Relaxed structures: Hf3TiN4

One point defect at a time was put into Hf3TiN4: Hf vacancy; Ti-on-Hf antisite; Ti vacancy. The perfect cell has 32 atoms. Its lattice was held, and the atoms relaxed.

Hf3TiN4 (Pm-3m), relaxed in SCAN (VASP):
{"group": "Pm-3m", "cell": {"a": 4.444}, "sites": [["Hf", "3d", 0, 0, 0.5], ["N", "1a", 0, 0, 0], ["N", "3c", 0, 0.5, 0.5], ["Ti", "1b", 0.5, 0.5, 0.5]]}

A neutral Hf vacancy in Hf3TiN4 (Pm-3m), 32-atom cell, relaxed in r2SCAN (VASP):
{"group": "I4/mmm", "cell": {"a": 8.919, "c": 8.919}, "sites": [["Hf", "2b", 0, 0, 0.5], ["Hf", "4c", 0, 0.5, 0], ["Hf", "16n", 0, 0.2458, 0.2437], ["N", "4d", 0, 0.5, 0.25], ["N", "4e", 0, 0, 0.2565], ["N", "8f", 0.25, 0.25, 0.25], ["N", "8i", 0, 0.2551, 0], ["N", "8j", 0, 0.2493, 0.5], ["Ti", "8h", 0.2426, 0.2426, 0]]}

A neutral Hf vacancy in Hf3TiN4 (Pm-3m), 32-atom cell, relaxed in PBE (VASP):
{"group": "I4/mmm", "cell": {"a": 8.96, "c": 8.96}, "sites": [["Hf", "2b", 0, 0, 0.5], ["Hf", "4c", 0, 0.5, 0], ["Hf", "16n", 0, 0.2459, 0.2441], ["N", "4d", 0, 0.5, 0.25], ["N", "4e", 0, 0, 0.2557], ["N", "8f", 0.25, 0.25, 0.25], ["N", "8i", 0, 0.2542, 0], ["N", "8j", 0, 0.2493, 0.5], ["Ti", "8h", 0.2424, 0.2424, 0]]}

A neutral Ti-on-Hf antisite in Hf3TiN4 (Pm-3m), 32-atom cell, relaxed in r2SCAN (VASP):
{"group": "I4/mmm", "cell": {"a": 8.919, "c": 8.919}, "sites": [["Hf", "2b", 0, 0, 0.5], ["Hf", "4c", 0, 0.5, 0], ["Hf", "16n", 0, 0.2484, 0.2478], ["N", "4d", 0, 0.5, 0.25], ["N", "4e", 0, 0, 0.2494], ["N", "8f", 0.25, 0.25, 0.25], ["N", "8i", 0, 0.2489, 0], ["N", "8j", 0, 0.2498, 0.5], ["Ti", "2a", 0, 0, 0], ["Ti", "8h", 0.246, 0.246, 0]]}

A neutral Ti-on-Hf antisite in Hf3TiN4 (Pm-3m), 32-atom cell, relaxed in PBE (VASP):
{"group": "I4/mmm", "cell": {"a": 8.96, "c": 8.96}, "sites": [["Hf", "2b", 0, 0, 0.5], ["Hf", "4c", 0, 0.5, 0], ["Hf", "16n", 0, 0.2484, 0.248], ["N", "4d", 0, 0.5, 0.25], ["N", "4e", 0, 0, 0.2487], ["N", "8f", 0.25, 0.25, 0.25], ["N", "8i", 0, 0.2483, 0], ["N", "8j", 0, 0.2499, 0.5], ["Ti", "2a", 0, 0, 0], ["Ti", "8h", 0.246, 0.246, 0]]}

A neutral Ti vacancy in Hf3TiN4 (Pm-3m), 32-atom cell, relaxed in r2SCAN (VASP):
{"group": "Im-3m", "cell": {"a": 8.919}, "sites": [["Hf", "24h", 0, 0.2479, 0.2479], ["N", "8c", 0.25, 0.25, 0.25], ["N", "12d", 0, 0.25, 0.5], ["N", "12e", 0, 0, 0.2614], ["Ti", "6b", 0, 0, 0.5]]}

A neutral Ti vacancy in Hf3TiN4 (Pm-3m), 32-atom cell, relaxed in SCAN (VASP):
{"group": "Im-3m", "cell": {"a": 8.888}, "sites": [["Hf", "24h", 0, 0.2478, 0.2478], ["N", "8c", 0.25, 0.25, 0.25], ["N", "12d", 0, 0.25, 0.5], ["N", "12e", 0, 0, 0.2611], ["Ti", "6b", 0, 0, 0.5]]}
